Relaxed structures: Pt2B

In Pt2B, one Pt atom in 16 was replaced by Cd, In or Sb. All runs used one cell of 24 atoms, in which the atoms and the lattice relaxed.

Cd substituting for Pt in Pt2B (P63/mmc), 1 in 16, relaxed in r2SCAN:
{"group": "P3m1", "cell": {"a": 5.925, "c": 10.307}, "sites": [["B", "1a", 0, 0, 0.2468], ["B", "1c", "2/3", "1/3", 0.7529], ["B", "3d", 0.1795, 0.3591, 0.7614], ["B", "3d", 0.5019, 0.0038, 0.2489], ["Cd", "1a", 0, 0, 0.5875], ["Pt", "1a", 0, 0, 0.8555], ["Pt", "1c", "2/3", "1/3", 0.1211], ["Pt", "1c", "2/3", "1/3", 0.3872], ["Pt", "3d", 0.0006, 0.5003, 0.621], ["Pt", "3d", 0.1671, 0.3342, 0.115], ["Pt", "3d", 0.1699, 0.3398, 0.3797], ["Pt", "3d", 0.5032, 0.0064, 0.8904]]}

Cd substituting for Pt in Pt2B (P63/mmc), 1 in 16, relaxed in PBEsol:
{"group": "P3m1", "cell": {"a": 5.869, "c": 10.28}, "sites": [["B", "1a", 0, 0, 0.248], ["B", "1c", "2/3", "1/3", 0.7526], ["B", "3d", 0.1786, 0.3572, 0.7599], ["B", "3d", 0.5016, 0.0032, 0.2487], ["Cd", "1a", 0, 0, 0.5906], ["Pt", "1a", 0, 0, 0.8604], ["Pt", "1c", "2/3", "1/3", 0.1192], ["Pt", "1c", "2/3", "1/3", 0.3872], ["Pt", "3d", 0.0007, 0.5003, 0.6196], ["Pt", "3d", 0.1666, 0.3332, 0.1144], ["Pt", "3d", 0.1697, 0.3393, 0.381], ["Pt", "3d", 0.5027, 0.0055, 0.8904]]}

Cd substituting for Pt in Pt2B (P63/mmc), 1 in 16, relaxed in r2SCAN+SOC:
{"group": "P3m1", "cell": {"a": 5.918, "c": 10.289}, "sites": [["B", "1a", 0, 0, 0.2476], ["B", "1c", "2/3", "1/3", 0.7519], ["B", "3d", 0.1789, 0.3577, 0.7612], ["B", "3d", 0.5019, 0.0037, 0.2488], ["Cd", "1a", 0, 0, 0.5884], ["Pt", "1a", 0, 0, 0.8583], ["Pt", "1c", "2/3", "1/3", 0.1201], ["Pt", "1c", "2/3", "1/3", 0.3869], ["Pt", "3d", 0.0009, 0.5004, 0.6205], ["Pt", "3d", 0.1668, 0.3337, 0.1148], ["Pt", "3d", 0.17, 0.34, 0.3801], ["Pt", "3d", 0.5032, 0.0063, 0.8902]]}

In substituting for Pt in Pt2B (P63/mmc), 1 in 16, relaxed in r2SCAN:
{"group": "P3m1", "cell": {"a": 5.959, "c": 10.242}, "sites": [["B", "1a", 0, 0, 0.2443], ["B", "1c", "2/3", "1/3", 0.7523], ["B", "3d", 0.1816, 0.3633, 0.7638], ["B", "3d", 0.5023, 0.0045, 0.2478], ["In", "1a", 0, 0, 0.5871], ["Pt", "1a", 0, 0, 0.8532], ["Pt", "1c", "2/3", "1/3", 0.1202], ["Pt", "1c", "2/3", "1/3", 0.3854], ["Pt", "3d", 0.0007, 0.5004, 0.6205], ["Pt", "3d", 0.1672, 0.3345, 0.1159], ["Pt", "3d", 0.1696, 0.3391, 0.3807], ["Pt", "3d", 0.504, 0.0079, 0.8904]]}

In substituting for Pt in Pt2B (P63/mmc), 1 in 16, relaxed in PBEsol:
{"group": "P3m1", "cell": {"a": 5.903, "c": 10.222}, "sites": [["B", "1a", 0, 0, 0.2456], ["B", "1c", "2/3", "1/3", 0.7523], ["B", "3d", 0.1811, 0.3622, 0.7625], ["B", "3d", 0.5021, 0.0042, 0.248], ["In", "1a", 0, 0, 0.5891], ["Pt", "1a", 0, 0, 0.8571], ["Pt", "1c", "2/3", "1/3", 0.1192], ["Pt", "1c", "2/3", "1/3", 0.386], ["Pt", "3d", 0.0007, 0.5003, 0.6194], ["Pt", "3d", 0.1668, 0.3336, 0.1149], ["Pt", "3d", 0.1695, 0.3391, 0.3813], ["Pt", "3d", 0.5035, 0.007, 0.8908]]}

In substituting for Pt in Pt2B (P63/mmc), 1 in 16, relaxed in r2SCAN+SOC:
{"group": "P3m1", "cell": {"a": 5.95, "c": 10.228}, "sites": [["B", "1a", 0, 0, 0.245], ["B", "1c", "2/3", "1/3", 0.7517], ["B", "3d", 0.181, 0.362, 0.7633], ["B", "3d", 0.5022, 0.0045, 0.2481], ["In", "1a", 0, 0, 0.5879], ["Pt", "1a", 0, 0, 0.8555], ["Pt", "1c", "2/3", "1/3", 0.1194], ["Pt", "1c", "2/3", "1/3", 0.3854], ["Pt", "3d", 0.001, 0.5005, 0.6201], ["Pt", "3d", 0.1671, 0.3342, 0.1156], ["Pt", "3d", 0.1696, 0.3392, 0.381], ["Pt", "3d", 0.5039, 0.0079, 0.8903]]}

Sb substituting for Pt in Pt2B (P63/mmc), 1 in 16, relaxed in r2SCAN:
{"group": "P3m1", "cell": {"a": 6.035, "c": 10.082}, "sites": [["B", "1a", 0, 0, 0.2391], ["B", "1c", "2/3", "1/3", 0.7498], ["B", "3d", 0.1847, 0.3694, 0.7662], ["B", "3d", 0.5019, 0.0037, 0.2466], ["Pt", "1a", 0, 0, 0.8541], ["Pt", "1c", "2/3", "1/3", 0.1198], ["Pt", "1c", "2/3", "1/3", 0.384], ["Pt", "3d", 0.0031, 0.5016, 0.6205], ["Pt", "3d", 0.1673, 0.3346, 0.1166], ["Pt", "3d", 0.1684, 0.3368, 0.3828], ["Pt", "3d", 0.5054, 0.0107, 0.8893], ["Sb", "1a", 0, 0, 0.5868]]}

Sb substituting for Pt in Pt2B (P63/mmc), 1 in 16, relaxed in PBEsol:
{"group": "P3m1", "cell": {"a": 5.973, "c": 10.081}, "sites": [["B", "1a", 0, 0, 0.2418], ["B", "1c", "2/3", "1/3", 0.7501], ["B", "3d", 0.1838, 0.3675, 0.7646], ["B", "3d", 0.5016, 0.0032, 0.2469], ["Pt", "1a", 0, 0, 0.859], ["Pt", "1c", "2/3", "1/3", 0.1193], ["Pt", "1c", "2/3", "1/3", 0.385], ["Pt", "3d", 0.0024, 0.5012, 0.6195], ["Pt", "3d", 0.1667, 0.3335, 0.1154], ["Pt", "3d", 0.1688, 0.3375, 0.3827], ["Pt", "3d", 0.5047, 0.0095, 0.8894], ["Sb", "1a", 0, 0, 0.589]]}

Sb substituting for Pt in Pt2B (P63/mmc), 1 in 16, relaxed in r2SCAN+SOC:
{"group": "P3m1", "cell": {"a": 6.027, "c": 10.072}, "sites": [["B", "1a", 0, 0, 0.24], ["B", "1c", "2/3", "1/3", 0.7493], ["B", "3d", 0.1841, 0.3682, 0.7657], ["B", "3d", 0.5019, 0.0038, 0.2469], ["Pt", "1a", 0, 0, 0.8562], ["Pt", "1c", "2/3", "1/3", 0.1193], ["Pt", "1c", "2/3", "1/3", 0.3842], ["Pt", "3d", 0.0034, 0.5017, 0.6201], ["Pt", "3d", 0.1672, 0.3345, 0.1162], ["Pt", "3d", 0.1687, 0.3373, 0.383], ["Pt", "3d", 0.5054, 0.0108, 0.8892], ["Sb", "1a", 0, 0, 0.5876]]}
